Computed properties of Ba2FeI6 (Fm-3m)

Ba2FeI6 was built from Sr2FeI6 (Fm-3m; itself made from Mg2FeH6 by substitution) by replacing Sr by Ba.

Method
We optimised the atoms and lattice with plane-wave LDA in GPAW, keeping the symmetry. For comparison we relaxed it with the machine-learned potential SevenNet-l3i5.

Computing times, on virtual CPUs of a shared server
Method | k-points | One run
LDA (GPAW) | 5×5×5 | 1.9 min on 4 CPUs
SevenNet-l3i5 | n/a | under 1 s on 1 CPU
One run is the wall time to compute the 9-atom cell from scratch, at fixed geometry with those k-points, plus any analysis of its bands, orbitals and charges, which differs between methods.

A machine-learned potential finds that this structure, once disturbed, distorts and gains at least 90 meV per atom. Relaxed with LDA (VASP) in place of LDA (GPAW), this cell has a mean distance to the nearest neighbour of 2.81 Å in place of 2.93 Å, so its geometry is uncertain. The density of states is a broadened average over interpolated bands, and can be 20% or more from the value at the Fermi level itself. LDA often misses the gap of magnetic compounds like this one. The formation energy's elemental references include the I2 molecule. The spins were started parallel, and another order may lie lower.

Structure
The crystal is cubic (Fm-3m). Its primitive cell in extended XYZ format, in Å:
9
Lattice="0 5.3623 5.3623 5.3623 0 5.3623 5.3623 5.3623 0" pbc="T T T"
Fe 0 0 0
Ba 2.681 2.681 2.681
Ba 8.043 8.043 8.043
I 5.362 8.035 5.362
I 5.362 5.362 2.69
I 5.362 5.362 8.035
I 5.362 2.69 5.362
I 8.035 5.362 5.362
I 2.69 5.362 5.362

Stability
At 0 K, SevenNet-l3i5 finds it unstable, with imaginary vibration at the zone centre (down to 40i cm⁻¹).

Properties
Method | Formation energy (eV/atom) | Spin moment per atom (μB) | Volume per atom (Å³) | Density of states at E_F (states/eV per atom)
LDA | −1.458 | 0.43 | 34.26 | 0.83
SevenNet-l3i5 | −1.198 | n/a | 37.72 | n/a

It has no band gap in LDA, and the states at the Fermi level are mainly Fe d. In VASP, LDA converged to another spin state.